Relaxed structures: In3AlN4

In In3AlN4, one In atom in 12 (site 2 of 2) was replaced by Sn or Pb. All runs used one cell of 32 atoms, in which the atoms and the lattice relaxed.

In3AlN4 (Pmm2), relaxed in r2SCAN:
{"group": "Pmm2", "cell": {"a": 3.402, "b": 6.873, "c": 4.834}, "sites": [["Al", "1d", 0.5, 0.5, 0.5038], ["In", "1c", 0.5, 0, 0.5026], ["In", "2g", 0, 0.2634, 0.0009], ["N", "1a", 0, 0, 0.2343], ["N", "1b", 0, 0.5, 0.3008], ["N", "2h", 0.5, 0.2736, 0.7283]]}

In3AlN4 (Pmm2), relaxed in r2SCAN+rVV10:
{"group": "Pmm2", "cell": {"a": 3.393, "b": 6.858, "c": 4.822}, "sites": [["Al", "1d", 0.5, 0.5, 0.5034], ["In", "1c", 0.5, 0, 0.5031], ["In", "2g", 0, 0.2634, 0.001], ["N", "1a", 0, 0, 0.2343], ["N", "1b", 0, 0.5, 0.3009], ["N", "2h", 0.5, 0.2736, 0.7282]]}

In3AlN4 (Pmm2), relaxed in HSE06:
{"group": "Pmm2", "cell": {"a": 3.398, "b": 6.853, "c": 4.819}, "sites": [["Al", "1d", 0.5, 0.5, 0.5044], ["In", "1c", 0.5, 0, 0.5015], ["In", "2g", 0, 0.2631, 0.0007], ["N", "1a", 0, 0, 0.2346], ["N", "1b", 0, 0.5, 0.2994], ["N", "2h", 0.5, 0.2726, 0.7293]]}

Sn substituting for In (site 2 of 2) in In3AlN4 (Pmm2), 1 in 12, relaxed in r2SCAN:
{"group": "Fmm2", "cell": {"a": 13.614, "b": 13.748, "c": 9.701}, "sites": [["Al", "8b", 0.25, 0.25, 0.3729], ["Al", "8c", 0, 0.2498, 0.3749], ["In", "4a", 0, 0, 0.8729], ["In", "8d", 0.2497, 0, 0.8723], ["In", "16e", 0.125, 0.1325, 0.6254], ["In", "16e", 0.1255, 0.1312, 0.1238], ["N", "8c", 0, 0.1325, 0.265], ["N", "8c", 0, 0.1385, 0.7607], ["N", "8d", 0.1213, 0, 0.5043], ["N", "8d", 0.1254, 0, 0.0071], ["N", "16e", 0.1248, 0.2499, 0.4746], ["N", "16e", 0.2498, 0.137, 0.2604], ["Sn", "4a", 0, 0, 0.3753]]}

Sn substituting for In (site 2 of 2) in In3AlN4 (Pmm2), 1 in 12, relaxed in PBEsol:
{"group": "Fmm2", "cell": {"a": 13.609, "b": 13.726, "c": 9.675}, "sites": [["Al", "8b", 0.25, 0.25, 0.3733], ["Al", "8c", 0, 0.2499, 0.3752], ["In", "4a", 0, 0, 0.8729], ["In", "8d", 0.2496, 0, 0.8723], ["In", "16e", 0.125, 0.1325, 0.6255], ["In", "16e", 0.1256, 0.1311, 0.1238], ["N", "8c", 0, 0.1325, 0.2644], ["N", "8c", 0, 0.138, 0.7605], ["N", "8d", 0.1217, 0, 0.5044], ["N", "8d", 0.1254, 0, 0.0069], ["N", "16e", 0.1248, 0.25, 0.4749], ["N", "16e", 0.2498, 0.1366, 0.2602], ["Sn", "4a", 0, 0, 0.3753]]}

Sn substituting for In (site 2 of 2) in In3AlN4 (Pmm2), 1 in 12, relaxed in r2SCAN+rVV10:
{"group": "Fmm2", "cell": {"a": 13.578, "b": 13.718, "c": 9.676}, "sites": [["Al", "8b", 0.25, 0.25, 0.3731], ["Al", "8c", 0, 0.2498, 0.3751], ["In", "4a", 0, 0, 0.8726], ["In", "8d", 0.2496, 0, 0.8721], ["In", "16e", 0.125, 0.1325, 0.6254], ["In", "16e", 0.1255, 0.1313, 0.1238], ["N", "8c", 0, 0.1325, 0.265], ["N", "8c", 0, 0.1385, 0.7607], ["N", "8d", 0.1214, 0, 0.5044], ["N", "8d", 0.1254, 0, 0.0072], ["N", "16e", 0.1248, 0.2499, 0.4746], ["N", "16e", 0.2497, 0.1369, 0.2605], ["Sn", "4a", 0, 0, 0.3752]]}

Pb substituting for In (site 2 of 2) in In3AlN4 (Pmm2), 1 in 12, relaxed in r2SCAN:
{"group": "Fmm2", "cell": {"a": 13.637, "b": 13.848, "c": 9.704}, "sites": [["Al", "8b", 0.25, 0.25, 0.373], ["Al", "8c", 0, 0.2475, 0.874], ["In", "4a", 0, 0, 0.8743], ["In", "8d", 0.2487, 0, 0.8725], ["In", "16e", 0.125, 0.1332, 0.6262], ["In", "16e", 0.1265, 0.1319, 0.1228], ["N", "8c", 0, 0.1357, 0.7616], ["N", "8c", 0, 0.1431, 0.2557], ["N", "8d", 0.125, 0, 0.0085], ["N", "8d", 0.1278, 0, 0.5119], ["N", "16e", 0.1251, 0.2497, 0.4743], ["N", "16e", 0.2498, 0.137, 0.2616], ["Pb", "4a", 0, 0, 0.3715]]}

Pb substituting for In (site 2 of 2) in In3AlN4 (Pmm2), 1 in 12, relaxed in PBEsol:
{"group": "Fmm2", "cell": {"a": 13.633, "b": 13.812, "c": 9.683}, "sites": [["Al", "8b", 0.25, 0.25, 0.3734], ["Al", "8c", 0, 0.2477, 0.8745], ["In", "4a", 0, 0, 0.8741], ["In", "8d", 0.2486, 0, 0.8724], ["In", "16e", 0.1251, 0.1331, 0.6263], ["In", "16e", 0.1265, 0.1317, 0.1228], ["N", "8c", 0, 0.1357, 0.7612], ["N", "8c", 0, 0.1419, 0.256], ["N", "8d", 0.1249, 0, 0.008], ["N", "8d", 0.1278, 0, 0.5113], ["N", "16e", 0.1251, 0.2497, 0.4747], ["N", "16e", 0.2498, 0.1367, 0.2612], ["Pb", "4a", 0, 0, 0.3721]]}

Pb substituting for In (site 2 of 2) in In3AlN4 (Pmm2), 1 in 12, relaxed in r2SCAN+rVV10:
{"group": "Fmm2", "cell": {"a": 13.6, "b": 13.817, "c": 9.678}, "sites": [["Al", "8b", 0.25, 0.25, 0.3732], ["Al", "8c", 0, 0.2475, 0.8742], ["In", "4a", 0, 0, 0.874], ["In", "8d", 0.2487, 0, 0.8722], ["In", "16e", 0.125, 0.1332, 0.6261], ["In", "16e", 0.1265, 0.1319, 0.1228], ["N", "8c", 0, 0.1358, 0.7617], ["N", "8c", 0, 0.1429, 0.2559], ["N", "8d", 0.125, 0, 0.0085], ["N", "8d", 0.1278, 0, 0.5118], ["N", "16e", 0.1251, 0.2497, 0.4743], ["N", "16e", 0.2498, 0.137, 0.2617], ["Pb", "4a", 0, 0, 0.3713]]}
